Crystal record: Rb2WClI4Br (I4mm)

This crystal was derived from Rb2WClBr5 (I4mm) by replacing 80% of the Br by I in an ordered pattern.

Method
r2SCAN: meta-GGA DFT (our DFT code), gave the structure
PBEsol: plane-wave DFT (our DFT code), relaxed for itself
PET-MAD-S 1.6: machine-learned potential, relaxed for itself

Computing times, on virtual CPUs of a shared AMD EPYC server
Method | k-points | One run
r2SCAN (our DFT code) | 6×6×6 | 2.3 min on 1 CPU
r2SCAN (VASP) | 6×6×6 | not given
PBEsol (our DFT code) | 6×6×6 | 79 s on 1 CPU
mBEEF (VASP) | 6×6×6 | not given
HSE06 (our DFT code) | 6×6×6 | 2.9 min on 12 CPUs
PET-MAD-S 1.6 | n/a | under 1 s on 1 CPU
One run is the wall time to compute the 9-atom cell from scratch, at fixed geometry with those k-points, plus any analysis of its bands, orbitals and charges, which differs between methods.

A machine-learned potential finds that this structure, once disturbed, distorts and gains at least 5 meV per atom. The formation energy's elemental references include the Br2 molecule and the I2 molecule. The density of states is a broadened average over interpolated bands, and can be 20% or more from the value at the Fermi level itself.

Structure
The crystal is tetragonal (I4mm). Its primitive cell in JSON:
{"lattice_angstrom": [[-4.1391, 4.1391, 4.9944], [4.1391, -4.1391, 4.9944], [4.1391, 4.1391, -4.9944]], "species": ["Cl", "Br", "I", "I", "I", "I", "Rb", "Rb", "W"], "fractional": [[0.9824, 0.9824, 0.0], [0.5027, 0.5027, 0.0], [0.9878, 0.5126, 0.0], [0.9878, 0.9878, 0.4752], [0.5126, 0.9878, 0.0], [0.5126, 0.5126, 0.5248], [0.5, 0.0, 0.5], [0.0, 0.5, 0.5], [0.7507, 0.7507, 0.0]]}

Stability
At 0 K, PBEsol finds a vibration that is very soft or unstable.

Properties
Property | Method and value
Formation energy (eV/atom) | r2SCAN gives −1.105, PBEsol gives −0.997, PET-MAD-S 1.6 gives −1.112
Volume per atom (Å³) | r2SCAN gives 38.03, PBEsol gives 35.56, PET-MAD-S 1.6 gives 37.17
Density of states within 0.4 eV of E_F (states/eV per atom) | r2SCAN gives 0.77, PBEsol gives 0.77

It has no band gap in r2SCAN, and the states at the Fermi level are mainly W d.